Relaxed structures: CuSnO2

Biaxial strain was applied to a sheet of CuSnO2 in its plane. Positive strain is tensile. Only the atoms relaxed in the strained cells.

A sheet of CuSnO2, -1.5% biaxial strain in its plane, relaxed in PBEsol (VASP):
4
Lattice="3.7245 0 0 0 3.7245 0 0 0 14.5221" pbc="T T F"
Sn 1.862 1.862 6.465
O 1.862 0 7.682
O 0 1.862 7.682
Cu 0 0 8.052

A sheet of CuSnO2, -0.75% biaxial strain in its plane, relaxed in PBEsol (VASP):
4
Lattice="3.7529 0 0 0 3.7529 0 0 0 14.5221" pbc="T T F"
Sn 1.876 1.876 6.478
O 1.876 0 7.682
O 0 1.876 7.682
Cu 0 0 8.037

A sheet of CuSnO2, +0.75% biaxial strain in its plane, relaxed in PBEsol (VASP):
4
Lattice="3.8096 0 0 0 3.8096 0 0 0 14.5221" pbc="T T F"
Sn 1.905 1.905 6.504
O 1.905 0 7.683
O 0 1.905 7.683
Cu 0 0 8.01

A sheet of CuSnO2, +1.5% biaxial strain in its plane, relaxed in PBEsol (VASP):
4
Lattice="3.838 0 0 0 3.838 0 0 0 14.5221" pbc="T T F"
Sn 1.919 1.919 6.522
O 1.919 0 7.682
O 0 1.919 7.682
Cu 0 0 7.994
